Relaxed structures: GeSi2C2Sn

In GeSi2C2Sn, a fraction x of the Ge atoms was replaced by Pb. Every composition used one cell of 12 atoms with 2 of these sites, and the atoms and the lattice relaxed.

GeSi2C2Sn (Cm), relaxed in PBEsol (VASP):
{"group": "Cm", "cell": {"a": 15.797, "b": 3.558, "c": 6.558, "beta": 100.11}, "sites": [["C", "2a", 0.3286, 0, 0.174], ["C", "2a", 0.3499, 0, 0.6716], ["C", "2a", 0.4838, 0.5, 0.966], ["C", "2a", 0.4931, 0.5, 0.5135], ["Ge", "2a", 0.1718, 0.5, 0.3773], ["Ge", "2a", 0.1876, 0.5, 0.7939], ["Si", "2a", 0.047, 0.5, 0.5436], ["Si", "2a", 0.2705, 0, 0.4073], ["Si", "2a", 0.2791, 0, 0.8866], ["Si", "2a", 0.4146, 0.5, 0.7034], ["Sn", "2a", 0.0638, 0.5, 0.0017], ["Sn", "2a", 0.4102, 0.5, 0.2111]]}
